Relaxed structures: BaIr

In BaIr, one Ir atom in 16 (site 1 of 2) was replaced by Rh, Pd or Pt. All runs used one cell of 32 atoms, in which the atoms and the lattice relaxed.

BaIr (P63/mmc), relaxed in HSE12:
{"group": "P6_3/mmc", "cell": {"a": 4.4, "c": 18.259}, "sites": [["Ba", "4f", "1/3", "2/3", 0.138], ["Ir", "2b", 0, 0, 0.25], ["Ir", "2d", "1/3", "2/3", 0.75]]}

BaIr (P63/mmc), relaxed in HSE06:
{"group": "P6_3/mmc", "cell": {"a": 4.394, "c": 18.184}, "sites": [["Ba", "4f", "1/3", "2/3", 0.1366], ["Ir", "2b", 0, 0, 0.25], ["Ir", "2d", "1/3", "2/3", 0.75]]}

Pd substituting for Ir (site 1 of 2) in BaIr (P63/mmc), 1 in 16, relaxed in r2SCAN:
{"group": "P-6m2", "cell": {"a": 8.813, "c": 18.05}, "sites": [["Ba", "2h", "1/3", "2/3", 0.1186], ["Ba", "2i", "2/3", "1/3", 0.3836], ["Ba", "6n", 0.1666, 0.3332, 0.3838], ["Ba", "6n", 0.3322, 0.1661, 0.1151], ["Ir", "1b", 0, 0, 0.5], ["Ir", "1d", "1/3", "2/3", 0.5], ["Ir", "1e", "2/3", "1/3", 0], ["Ir", "3j", 0.0027, 0.5013, 0], ["Ir", "3j", 0.1756, 0.3512, 0], ["Ir", "3k", 0.0001, 0.5, 0.5], ["Ir", "3k", 0.3336, 0.1668, 0.5], ["Pd", "1a", 0, 0, 0]]}

Pd substituting for Ir (site 1 of 2) in BaIr (P63/mmc), 1 in 16, relaxed in PBEsol:
{"group": "P-6m2", "cell": {"a": 8.753, "c": 17.403}, "sites": [["Ba", "2h", "1/3", "2/3", 0.1199], ["Ba", "2i", "2/3", "1/3", 0.3822], ["Ba", "6n", 0.1667, 0.3333, 0.3824], ["Ba", "6n", 0.3319, 0.166, 0.117], ["Ir", "1b", 0, 0, 0.5], ["Ir", "1d", "1/3", "2/3", 0.5], ["Ir", "1e", "2/3", "1/3", 0], ["Ir", "3j", 0.0006, 0.5003, 0], ["Ir", "3j", 0.1741, 0.3482, 0], ["Ir", "3k", 0.0002, 0.5001, 0.5], ["Ir", "3k", 0.3337, 0.1668, 0.5], ["Pd", "1a", 0, 0, 0]]}

Pd substituting for Ir (site 1 of 2) in BaIr (P63/mmc), 1 in 16, relaxed in HSE06 (doubtful: the cells may differ in a second way, such as a distortion that only some of them made, so their differences needn't come from the stated change):
{"group": "P-6m2", "cell": {"a": 8.83, "c": 18.045}, "sites": [["Ba", "2h", "1/3", "2/3", 0.1184], ["Ba", "2i", "2/3", "1/3", 0.3837], ["Ba", "6n", 0.1667, 0.3334, 0.387], ["Ba", "6n", 0.3346, 0.1673, 0.1132], ["Ir", "1b", 0, 0, 0.5], ["Ir", "1d", "1/3", "2/3", 0.5], ["Ir", "1e", "2/3", "1/3", 0], ["Ir", "3j", 0.0074, 0.5037, 0], ["Ir", "3j", 0.1771, 0.3542, 0], ["Ir", "3k", 0.3434, 0.1717, 0.5], ["Ir", "3k", 0.5048, 0.0096, 0.5], ["Pd", "1a", 0, 0, 0]]}

Pt substituting for Ir (site 1 of 2) in BaIr (P63/mmc), 1 in 16, relaxed in r2SCAN:
{"group": "P-6m2", "cell": {"a": 8.81, "c": 18.076}, "sites": [["Ba", "2h", "1/3", "2/3", 0.1181], ["Ba", "2i", "2/3", "1/3", 0.3838], ["Ba", "6n", 0.1666, 0.3332, 0.3839], ["Ba", "6n", 0.3321, 0.1661, 0.1149], ["Ir", "1b", 0, 0, 0.5], ["Ir", "1d", "1/3", "2/3", 0.5], ["Ir", "1e", "2/3", "1/3", 0], ["Ir", "3j", 0.0032, 0.5016, 0], ["Ir", "3j", 0.1743, 0.3487, 0], ["Ir", "3k", 0.0001, 0.5001, 0.5], ["Ir", "3k", 0.3336, 0.1668, 0.5], ["Pt", "1a", 0, 0, 0]]}

Pt substituting for Ir (site 1 of 2) in BaIr (P63/mmc), 1 in 16, relaxed in PBEsol:
{"group": "P-6m2", "cell": {"a": 8.752, "c": 17.433}, "sites": [["Ba", "2h", "1/3", "2/3", 0.1192], ["Ba", "2i", "2/3", "1/3", 0.3825], ["Ba", "6n", 0.1666, 0.3332, 0.3826], ["Ba", "6n", 0.3323, 0.1661, 0.1167], ["Ir", "1b", 0, 0, 0.5], ["Ir", "1d", "1/3", "2/3", 0.5], ["Ir", "1e", "2/3", "1/3", 0], ["Ir", "3j", 0.0013, 0.5006, 0], ["Ir", "3j", 0.1728, 0.3456, 0], ["Ir", "3k", 0.0002, 0.5001, 0.5], ["Ir", "3k", 0.3336, 0.1668, 0.5], ["Pt", "1a", 0, 0, 0]]}

Pt substituting for Ir (site 1 of 2) in BaIr (P63/mmc), 1 in 16, relaxed in HSE12 (doubtful: the cells may differ in a second way, such as a distortion that only some of them made, so their differences needn't come from the stated change):
{"group": "P-6m2", "cell": {"a": 8.825, "c": 18.121}, "sites": [["Ba", "2h", "1/3", "2/3", 0.1177], ["Ba", "2i", "2/3", "1/3", 0.3839], ["Ba", "6n", 0.1666, 0.3333, 0.3877], ["Ba", "6n", 0.3346, 0.1673, 0.1123], ["Ir", "1b", 0, 0, 0.5], ["Ir", "1d", "1/3", "2/3", 0.5], ["Ir", "1e", "2/3", "1/3", 0], ["Ir", "3j", 0.0095, 0.5048, 0], ["Ir", "3j", 0.1761, 0.3522, 0], ["Ir", "3k", 0.3443, 0.1722, 0.5], ["Ir", "3k", 0.5052, 0.0105, 0.5], ["Pt", "1a", 0, 0, 0]]}
